Crystal record: In2Al4P5Sb (P3m1)

The starting structure is that of AlP (F-43m), with 1/3 of the Al replaced by In and 1/6 of the P replaced by Sb in one ordered arrangement.

How was it computed?
r2SCAN: meta-GGA DFT (our DFT code), gave the structure
HSE06: hybrid DFT (VASP), at the r2SCAN geometry

Computing times, on virtual CPUs of a shared AMD EPYC server
Method | k-points | One run
r2SCAN (our DFT code) | 9×9×2 | 85 s on 1 CPU
r2SCAN (VASP) | 9×9×2 | not given
TASK (VASP) | 9×9×2 | not given
B3PW91 (VASP) | 5×5×1 | not given
HSE06 (VASP) | 8×8×2 | not given
One run is the wall time to compute the 12-atom cell from scratch, at fixed geometry with those k-points, plus any analysis of its bands, orbitals and charges, which differs between methods. HSE06 (VASP) takes its exact exchange from every second k-point along each axis.

Spin-orbit coupling is left out of the properties listed below, though the crystal holds Sb. The formation energy's elemental references include orthorhombic P. For the thermal conductivity, force constants were fitted to randomly displaced supercells, with k-meshes of their own, for the phonons' Boltzmann equation with three-phonon, four-phonon and isotope scattering. The crystal is perfect, ordered and at its 0 K volume, and conduction and scattering by electrons are left out. With r2SCAN or PBEsol, half of about 90 measured crystals came within a fifth and nine in ten within a factor of 2, not counting the softest and most anharmonic, for which no value is given. A random alloy can conduct several times less than an ordered one, and tens of times less if its masses differ widely. A learned potential lacks long-range dipole forces, and is typically 10 to 25% from DFT.

Where are the atoms?
data_In2Al4P5Sb
_symmetry_space_group_name_H-M 'P3m1'
_symmetry_Int_Tables_number 156
_cell_length_a 4.053
_cell_length_b 4.053
_cell_length_c 19.902
_cell_angle_alpha 90
_cell_angle_beta 90
_cell_angle_gamma 120
loop_
_atom_site_label
_atom_site_fract_x
_atom_site_fract_y
_atom_site_fract_z
Al1 0 0 0.9777
Al2 0 0 0.5116
Al3 0.3333 0.6667 0.6669
Al4 0.6667 0.3333 0.8225
P1 0.6667 0.3333 0.2189
P2 0 0 0.3932
P3 0.3333 0.6667 0.5476
P4 0.6667 0.3333 0.7032
P5 0 0 0.8585
In1 0.3333 0.6667 0.1721
In2 0.6667 0.3333 0.3466
Sb1 0.3333 0.6667 0.0312

What does the calculation predict?
Property | r2SCAN | HSE06
Band gap (eV) | 0.67 | 1.04
Formation energy (eV/atom) | −0.504 | n/a
Volume per atom (Å³) | 23.59 | n/a
Mean lattice thermal conductivity at 300 K (W/(m K)) | 23.8 | n/a

In r2SCAN the gap is indirect; the valence edge is mainly Sb p; the conduction edge is mainly Al p and P s. PBEsol in the program VASP disagrees on the band gap, giving 0.23 eV. The hybrid B3PW91 in the program VASP disagrees on the band gap, giving 1.48 eV. The tight-binding model GFN1-xTB has no result, as it failed a test of convergence.

What is known of its stability?
At 0 K, r2SCAN finds no imaginary vibration at the zone centre.